Relaxed structures: Sn3S3Se2Te

In Sn3S3Se2Te, one Te atom in 4 was replaced by Sb, I or Bi. All runs used one cell of 36 atoms, in which the atoms and the lattice relaxed.

Sn3S3Se2Te (P1), relaxed in r2SCAN+D3(BJ):
36
Lattice="0.0133 -7.6011 6.2032 -0.0136 -7.598 -6.199 9.8387 1.9 0.0221" pbc="T T T"
Se 6.575 -7.598 -4.703
Se 9.765 -5.698 -4.661
Te 3.281 -5.698 -4.441
S 2.171 -11.399 -1.471
S 8.761 -11.399 -1.5
S 5.482 -9.499 -1.512
S 2.171 -7.6 -1.472
S 8.761 -7.599 -1.501
S 5.482 -5.7 -1.513
S 2.171 -3.8 -1.473
S 8.761 -3.8 -1.502
S 5.482 -1.9 -1.514
Sn 7.66 -13.299 -0.072
Sn 4.4 -11.399 -0.071
Sn 7.66 -9.499 -0.073
Sn 4.4 -7.599 -0.072
Sn 7.66 -5.7 -0.074
Sn 4.4 -3.8 -0.073
Sn 7.66 -1.9 -0.075
Sn 4.4 0 -0.074
Sn 1.057 -13.299 -0.035
Sn 1.057 -9.499 -0.036
Sn 1.057 -5.7 -0.037
Sn 1.057 -1.9 -0.038
Se 6.588 -11.399 1.499
Se 9.778 -9.499 1.541
Se 6.588 -7.599 1.498
Se 9.778 -5.699 1.54
Se 6.588 -3.8 1.497
Se 9.778 -1.9 1.539
Te 3.295 -9.499 1.761
Te 3.295 -5.7 1.76
Te 3.295 -1.9 1.759
S 2.185 -7.601 4.729
S 8.774 -7.601 4.7
S 5.496 -5.701 4.688

Sn3S3Se2Te (P1), relaxed in rVV10:
36
Lattice="0.0128 -7.7742 6.0547 -0.0045 -7.7701 -6.0494 10.0973 1.9376 0.0133" pbc="T T T"
Se 6.748 -7.775 -4.522
Se 10.03 -5.833 -4.469
Te 3.379 -5.83 -4.258
S 5.644 -9.718 -1.565
S 5.642 -5.832 -1.566
S 5.64 -1.946 -1.568
S 2.226 -11.657 -1.511
S 8.994 -11.663 -1.535
S 2.224 -7.771 -1.512
S 8.992 -7.777 -1.536
S 2.222 -3.885 -1.514
S 8.99 -3.891 -1.538
Sn 7.876 -13.606 -0.066
Sn 4.533 -11.661 -0.102
Sn 7.874 -9.72 -0.068
Sn 4.531 -7.775 -0.103
Sn 7.872 -5.834 -0.069
Sn 4.529 -3.889 -0.105
Sn 7.87 -1.948 -0.07
Sn 4.527 -0.003 -0.106
Sn 1.084 -13.601 -0.027
Sn 1.082 -9.715 -0.028
Sn 1.08 -5.829 -0.03
Sn 1.078 -1.943 -0.031
Se 6.758 -11.663 1.532
Se 6.756 -7.777 1.531
Se 6.754 -3.891 1.529
Se 10.041 -9.721 1.584
Se 10.039 -5.835 1.583
Se 10.037 -1.949 1.582
Te 3.39 -9.718 1.795
Te 3.388 -5.832 1.794
Te 3.386 -1.946 1.792
S 2.232 -7.773 4.54
S 9.001 -7.779 4.516
S 5.65 -5.834 4.486

Sn3S3Se2Te (P1), relaxed in HSE06+D3(BJ):
36
Lattice="0.0114 -7.5083 5.9465 -0.0121 -7.5123 -5.9512 9.7286 1.878 0.0199" pbc="T T T"
Se 6.495 -7.512 -4.461
Se 9.661 -5.634 -4.415
Te 3.253 -5.635 -4.224
S 2.137 -11.265 -1.47
S 8.659 -11.265 -1.49
S 5.432 -9.387 -1.514
S 2.137 -7.51 -1.468
S 8.659 -7.51 -1.489
S 5.432 -5.632 -1.513
S 2.137 -3.755 -1.467
S 8.659 -3.754 -1.488
S 5.433 -1.877 -1.512
Sn 7.574 -13.143 -0.071
Sn 4.35 -11.265 -0.094
Sn 7.574 -9.388 -0.069
Sn 4.35 -7.51 -0.093
Sn 7.574 -5.632 -0.068
Sn 4.35 -3.755 -0.092
Sn 7.574 -1.877 -0.067
Sn 4.351 0 -0.091
Sn 1.044 -13.143 -0.038
Sn 1.044 -9.388 -0.037
Sn 1.044 -5.633 -0.036
Sn 1.044 -1.878 -0.035
Se 6.506 -11.265 1.486
Se 9.672 -9.388 1.533
Se 6.507 -7.51 1.487
Se 9.673 -5.632 1.534
Se 6.507 -3.755 1.489
Se 9.673 -1.877 1.535
Te 3.264 -9.388 1.724
Te 3.265 -5.633 1.725
Te 3.265 -1.878 1.726
S 5.444 -5.63 4.436
S 2.149 -7.508 4.48
S 8.671 -7.508 4.46

Sb substituting for Te in Sn3S3Se2Te (P1), 1 in 4, relaxed in r2SCAN+D3(BJ):
36
Lattice="0.0665 -7.479 6.2815 0.0372 -7.5884 -6.4295 9.8608 1.8159 0.0447" pbc="T T T"
Se 6.492 -7.627 -5.037
Se 9.839 -5.893 -4.714
S 2.083 -11.127 -1.893
S 5.621 -9.466 -1.664
S 5.588 -2.099 -1.658
S 8.74 -7.623 -1.558
S 2.171 -7.525 -1.514
S 5.492 -5.73 -1.527
S 8.81 -3.858 -1.521
S 8.951 -11.364 -1.424
S 2.204 -3.825 -1.448
Sn 4.335 -11.46 -1.031
Sn 4.457 -0.238 -0.46
Sn 1.036 -9.45 -0.161
Sn 7.867 -13.261 -0.115
Sn 7.722 -9.499 -0.064
Sn 4.4 -7.625 -0.093
Sn 7.682 -5.741 -0.097
Sn 7.729 -1.969 -0.102
Sn 1.053 -5.683 -0.043
Sn 4.42 -3.861 -0.033
Sn 1.086 -1.886 -0.023
Sn 1.247 -13.164 0.137
Se 6.584 -7.628 1.474
Se 9.811 -5.767 1.525
Se 6.635 -3.831 1.498
Se 6.785 -11.446 1.628
Se 9.759 -9.392 1.602
Se 9.794 -1.964 1.566
Sb 4.188 -12.106 1.688
Te 3.362 -1.73 1.724
Te 3.257 -5.724 1.815
Te 3.199 -9.5 1.878
S 5.672 -5.757 4.538
S 2.249 -7.563 4.742
S 8.88 -7.528 4.801

Sb substituting for Te in Sn3S3Se2Te (P1), 1 in 4, relaxed in rVV10:
36
Lattice="0.057 -7.6293 6.1044 0.0217 -7.8278 -6.3517 10.0965 1.8809 0.0602" pbc="T T T"
Se 6.614 -7.848 -4.905
Se 10.068 -6.05 -4.583
Sb 4.282 -4.776 -4.402
S 2.161 -11.399 -2.065
S 5.748 -9.696 -1.779
S 8.912 -7.795 -1.664
S 5.717 -2.135 -1.69
S 9.099 -11.651 -1.565
S 2.212 -7.69 -1.611
S 5.594 -5.862 -1.571
S 9.008 -3.925 -1.561
S 2.248 -3.936 -1.482
Sn 4.437 -11.73 -1.096
Sn 4.552 -0.223 -0.497
Sn 1.04 -9.697 -0.275
Sn 8.031 -13.605 -0.192
Sn 7.886 -9.72 -0.149
Sn 4.484 -7.825 -0.137
Sn 7.859 -5.877 -0.123
Sn 1.055 -5.837 -0.067
Sn 7.899 -1.997 -0.088
Sn 1.221 -13.524 -0.048
Sn 4.515 -3.941 -0.004
Sn 1.095 -1.943 -0.018
Se 9.99 -9.637 1.55
Se 6.732 -7.826 1.467
Se 10.043 -5.93 1.527
Se 6.804 -3.924 1.541
Se 6.937 -11.732 1.623
Se 10.014 -2.005 1.62
Te 3.312 -5.887 1.835
Te 3.445 -1.688 1.762
Te 3.256 -9.76 1.853
S 5.784 -5.847 4.331
S 2.266 -7.744 4.49
S 9.066 -7.675 4.602

Sb substituting for Te in Sn3S3Se2Te (P1), 1 in 4, relaxed in HSE06+D3(BJ):
36
Lattice="0.0476 -7.3746 6.0342 0.0355 -7.4767 -6.1697 9.7359 1.8025 0.029" pbc="T T T"
Se 6.389 -7.494 -4.782
Se 9.722 -5.785 -4.452
Sb 4.033 -4.638 -4.37
S 2.028 -10.994 -1.874
S 5.542 -9.321 -1.664
S 5.519 -2.06 -1.662
S 8.601 -7.508 -1.563
S 2.141 -7.413 -1.52
S 5.416 -5.65 -1.526
S 8.691 -3.791 -1.522
S 8.85 -11.187 -1.401
S 2.165 -3.767 -1.45
Sn 4.268 -11.294 -1.01
Sn 4.406 -0.211 -0.477
Sn 1.007 -9.323 -0.173
Sn 7.75 -13.043 -0.094
Sn 7.611 -9.359 -0.065
Sn 4.336 -7.526 -0.119
Sn 7.577 -5.649 -0.096
Sn 7.622 -1.922 -0.11
Sn 1.028 -5.597 -0.045
Sn 4.358 -3.795 -0.033
Sn 1.068 -1.851 -0.018
Sn 1.235 -12.963 0.206
Se 6.477 -7.512 1.464
Se 9.688 -5.676 1.507
Se 6.551 -3.757 1.492
Se 6.663 -11.265 1.604
Se 9.616 -9.225 1.605
Se 9.661 -1.918 1.552
Te 3.326 -1.675 1.694
Te 3.152 -9.388 1.817
Te 3.211 -5.663 1.786
S 5.618 -5.666 4.294
S 2.189 -7.415 4.522
S 8.739 -7.396 4.561

I substituting for Te in Sn3S3Se2Te (P1), 1 in 4, relaxed in r2SCAN+D3(BJ):
36
Lattice="0.0234 -7.576 6.2581 -0.0312 -7.5781 -6.2607 9.8722 1.8993 0.0474" pbc="T T T"
Se 6.573 -7.562 -4.745
Se 9.793 -5.65 -4.706
I 3.237 -5.68 -4.378
S 2.179 -11.397 -1.456
S 8.728 -11.365 -1.54
S 5.524 -9.428 -1.55
S 2.167 -7.584 -1.457
S 8.801 -7.567 -1.484
S 5.521 -5.679 -1.501
S 2.165 -3.779 -1.456
S 8.802 -3.786 -1.472
S 5.54 -1.925 -1.537
Sn 0.959 -13.262 -0.14
Sn 7.679 -13.265 -0.057
Sn 4.453 -11.284 -0.14
Sn 7.679 -9.449 -0.066
Sn 4.416 -7.559 -0.058
Sn 4.421 -3.798 -0.059
Sn 4.461 -0.077 -0.127
Sn 1.051 -9.456 -0.022
Sn 1.059 -5.685 -0.018
Sn 7.688 -5.675 -0.042
Sn 1.054 -1.908 -0.023
Sn 7.7 -1.902 -0.044
Se 6.594 -11.368 1.495
Se 9.813 -9.501 1.548
Se 6.617 -7.58 1.527
Se 6.608 -3.782 1.531
Se 9.805 -5.682 1.593
Se 9.804 -1.882 1.594
Te 3.303 -9.496 1.767
Te 3.296 -5.679 1.789
Te 3.304 -1.869 1.77
S 8.816 -7.573 4.777
S 2.21 -7.548 4.807
S 5.48 -5.685 4.779

I substituting for Te in Sn3S3Se2Te (P1), 1 in 4, relaxed in rVV10:
36
Lattice="0.024 -7.7786 6.0743 -0.0265 -7.776 -6.071 10.1246 1.946 0.041" pbc="T T T"
Se 6.733 -7.754 -4.528
Se 10.056 -5.79 -4.489
I 3.329 -5.829 -4.19
S 8.944 -11.666 -1.581
S 5.685 -9.663 -1.59
S 5.7 -1.993 -1.583
S 2.235 -11.678 -1.511
S 2.209 -7.792 -1.474
S 9.02 -7.759 -1.505
S 5.672 -5.832 -1.522
S 2.205 -3.873 -1.479
S 9.018 -3.893 -1.489
Sn 0.987 -13.612 -0.17
Sn 4.582 -11.581 -0.178
Sn 4.587 -0.085 -0.174
Sn 7.89 -13.619 -0.054
Sn 7.884 -9.701 -0.053
Sn 4.535 -7.763 -0.055
Sn 4.537 -3.898 -0.065
Sn 1.071 -9.701 -0.007
Sn 1.074 -5.836 -0.003
Sn 7.885 -5.828 -0.017
Sn 1.074 -1.962 -0.014
Sn 7.901 -1.955 -0.028
Se 6.756 -11.677 1.526
Se 10.078 -9.768 1.583
Se 6.784 -7.786 1.58
Se 6.767 -3.884 1.581
Se 10.057 -1.93 1.648
Se 10.059 -5.838 1.651
Te 3.402 -9.767 1.799
Te 3.384 -5.828 1.823
Te 3.403 -1.902 1.795
S 5.636 -5.84 4.531
S 2.265 -7.768 4.56
S 9.042 -7.789 4.561

I substituting for Te in Sn3S3Se2Te (P1), 1 in 4, relaxed in HSE06+D3(BJ):
36
Lattice="0.0242 -7.4944 6.0119 -0.0196 -7.496 -6.0138 9.7387 1.8708 0.0375" pbc="T T T"
Se 6.482 -7.482 -4.508
Se 9.679 -5.592 -4.467
I 3.212 -5.62 -4.189
S 5.471 -9.322 -1.553
S 2.152 -11.267 -1.463
S 8.612 -11.248 -1.535
S 8.688 -7.489 -1.475
S 5.456 -5.622 -1.494
S 8.68 -3.751 -1.459
S 5.47 -1.916 -1.535
S 2.142 -7.5 -1.445
S 2.131 -3.735 -1.444
Sn 4.406 -11.164 -0.17
Sn 4.397 -0.08 -0.152
Sn 0.959 -13.118 -0.144
Sn 7.586 -13.127 -0.055
Sn 7.589 -9.355 -0.06
Sn 4.366 -7.485 -0.07
Sn 4.359 -3.761 -0.07
Sn 1.047 -9.355 -0.018
Sn 1.047 -5.623 -0.01
Sn 7.593 -5.622 -0.035
Sn 1.035 -1.885 -0.017
Sn 7.594 -1.887 -0.035
Se 6.505 -11.252 1.485
Se 9.703 -9.408 1.542
Se 6.531 -7.508 1.522
Se 6.512 -3.751 1.526
Se 9.689 -5.63 1.589
Se 9.677 -1.87 1.591
Te 3.281 -9.407 1.737
Te 3.266 -1.844 1.744
Te 3.265 -5.623 1.762
S 8.691 -7.502 4.541
S 5.417 -5.631 4.523
S 2.171 -7.475 4.557

Bi substituting for Te in Sn3S3Se2Te (P1), 1 in 4, relaxed in r2SCAN+D3(BJ):
36
Lattice="0.0657 -7.4733 6.2688 0.0286 -7.588 -6.4194 9.873 1.8203 0.0519" pbc="T T T"
Se 6.484 -7.62 -5.025
Se 9.843 -5.893 -4.703
Bi 4.055 -4.715 -4.436
S 2.076 -11.144 -1.867
S 5.613 -9.468 -1.655
S 5.593 -2.092 -1.666
S 8.746 -7.617 -1.56
S 2.176 -7.522 -1.521
S 5.495 -5.727 -1.535
S 2.208 -3.822 -1.46
S 8.826 -3.849 -1.527
S 8.968 -11.353 -1.422
Sn 4.334 -11.462 -0.958
Sn 4.469 -0.225 -0.473
Sn 1.032 -9.45 -0.169
Sn 7.861 -13.241 -0.111
Sn 7.723 -9.495 -0.062
Sn 4.406 -7.626 -0.101
Sn 1.053 -5.68 -0.051
Sn 7.699 -5.733 -0.103
Sn 7.741 -1.962 -0.109
Sn 4.426 -3.849 -0.034
Sn 1.084 -1.877 -0.028
Sn 1.242 -13.162 0.135
Se 6.586 -7.613 1.467
Se 9.817 -5.757 1.52
Se 6.644 -3.823 1.489
Se 6.816 -11.44 1.622
Se 9.767 -9.376 1.597
Se 9.807 -1.956 1.562
Te 3.363 -1.724 1.716
Te 3.261 -5.717 1.804
Te 3.175 -9.458 1.866
S 5.686 -5.739 4.526
S 2.244 -7.533 4.735
S 8.888 -7.511 4.791

Bi substituting for Te in Sn3S3Se2Te (P1), 1 in 4, relaxed in rVV10:
36
Lattice="0.0678 -7.632 6.1068 0.0132 -7.8222 -6.3404 10.1012 1.878 0.0741" pbc="T T T"
Se 6.606 -7.838 -4.888
Se 10.059 -6.045 -4.563
Bi 4.207 -4.872 -4.232
S 2.153 -11.411 -2.046
S 5.74 -9.704 -1.764
S 8.917 -7.794 -1.655
S 5.723 -2.137 -1.687
S 2.224 -7.685 -1.61
S 5.598 -5.865 -1.558
S 9.027 -3.926 -1.552
S 9.122 -11.648 -1.547
S 2.26 -3.938 -1.483
Sn 4.43 -11.743 -1.019
Sn 4.569 -0.217 -0.499
Sn 1.043 -9.704 -0.284
Sn 8.027 -13.59 -0.175
Sn 7.882 -9.722 -0.143
Sn 4.49 -7.837 -0.134
Sn 7.882 -5.876 -0.106
Sn 1.064 -5.834 -0.063
Sn 7.913 -1.998 -0.09
Sn 1.224 -13.515 -0.028
Sn 4.523 -3.934 0.019
Sn 1.095 -1.927 -0.013
Se 6.733 -7.823 1.472
Se 10.055 -5.932 1.539
Se 6.818 -3.918 1.548
Se 6.961 -11.731 1.624
Se 9.985 -9.626 1.561
Se 10.021 -2.002 1.628
Te 3.231 -9.733 1.844
Te 3.32 -5.888 1.842
Te 3.449 -1.684 1.765
S 5.807 -5.849 4.334
S 2.282 -7.723 4.509
S 9.085 -7.673 4.614

Bi substituting for Te in Sn3S3Se2Te (P1), 1 in 4, relaxed in HSE06+D3(BJ):
36
Lattice="0.0541 -7.365 6.0272 0.0256 -7.4679 -6.1599 9.7507 1.8015 0.042" pbc="T T T"
Se 6.385 -7.482 -4.767
Se 9.723 -5.772 -4.438
Bi 3.927 -4.745 -4.237
S 2.03 -10.999 -1.847
S 5.541 -9.314 -1.655
S 5.528 -2.058 -1.662
S 8.616 -7.496 -1.554
S 2.154 -7.397 -1.519
S 5.429 -5.643 -1.516
S 8.715 -3.783 -1.514
S 8.873 -11.17 -1.4
S 2.172 -3.759 -1.446
Sn 4.28 -11.289 -0.938
Sn 4.424 -0.199 -0.486
Sn 1.01 -9.313 -0.179
Sn 7.749 -13.013 -0.085
Sn 7.619 -9.35 -0.056
Sn 4.351 -7.525 -0.117
Sn 7.601 -5.639 -0.086
Sn 7.64 -1.916 -0.11
Sn 1.033 -5.588 -0.041
Sn 4.369 -3.783 -0.02
Sn 1.066 -1.837 -0.014
Sn 1.221 -12.947 0.192
Se 6.488 -7.497 1.467
Se 9.702 -5.666 1.516
Se 6.566 -3.746 1.495
Se 6.681 -11.248 1.588
Se 9.632 -9.206 1.604
Se 9.676 -1.909 1.56
Te 3.327 -1.665 1.693
Te 3.142 -9.353 1.803
Te 3.219 -5.655 1.784
S 5.645 -5.654 4.282
S 2.194 -7.382 4.525
S 8.762 -7.38 4.565
